Computed properties of Ga2Te2Se (I41md)

This crystal was derived from Ga2S2Se (I41md) by replacing S by Te.

Our DFT code relaxed the cell in HSE06, with our DFT code's soft PAW datasets, plane waves to 420 eV, Gaussian smearing of 0.02 eV, and energies, forces and stresses corrected to twice the k-points along each axis by r2SCAN's change. A copy was also relaxed with r2SCAN (our DFT code) and the machine-learned potential PET-OMat-S.

Computing times, on virtual CPUs of a shared AMD EPYC server
Method | k-points | One run
HSE06 (our DFT code) | 3×3×3 | 80 s on 2 CPUs
r2SCAN (our DFT code) | 5×5×5 | 99 s on 1 CPU
revTPSS (VASP) | 5×5×5 | not given
LC-ωPBE (our DFT code) | 3×3×3 | 93 s on 2 CPUs
PET-OMat-S | n/a | under 1 s on 1 CPU
One run is the wall time to compute the 10-atom cell from scratch, at fixed geometry with those k-points, plus any analysis of its bands, orbitals and charges, which differs between methods. Semilocal runs correct the energies, forces and stresses of HSE06 (our DFT code) and LC-ωPBE (our DFT code) for a coarse k-mesh, and a single run's time leaves them out.

Spin-orbit coupling is left out of the properties listed below, though the crystal holds Te.

Method | Band gap (eV) | Formation energy (eV/atom) | Volume per atom (Å³) | Harmonic-mean electron mass (m_e)
HSE06 | 1.72 | −0.478 | 35.13 | n/a
r2SCAN | 1.28 | −0.446 | 34.86 | 0.418
PET-OMat-S | n/a | −0.377 | 36.16 | n/a

In HSE06 the gap is indirect. LC-ωPBE typically makes a semiconductor's gap 4.5 eV too wide. The hybrid LC-ωPBE in our DFT code disagrees on the band gap, giving 6.15 eV. vdW-DF3-opt2 typically makes a semiconductor's gap 1.2 eV too narrow. VdW-DF3-opt2 in the program Quantum ESPRESSO disagrees on the band gap, giving 0.76 eV.

A sample of this composition has been made, with a cell that fits F-43m (Abdul-Jabbar et al., 2015).

At 0 K, HSE06 finds no imaginary vibration at the zone centre, though PBEsol in our DFT code finds it unstable against strain.

data_Ga2Te2Se
_symmetry_space_group_name_H-M 'I41md'
_symmetry_Int_Tables_number 109
_cell_length_a 7.558
_cell_length_b 7.558
_cell_length_c 12.3
_cell_angle_alpha 90
_cell_angle_beta 90
_cell_angle_gamma 90
loop_
_atom_site_label
_atom_site_fract_x
_atom_site_fract_y
_atom_site_fract_z
Te1 0.2553 0 0.7101
Ga1 0.2595 0 0.4961
Se1 0 0 0.3873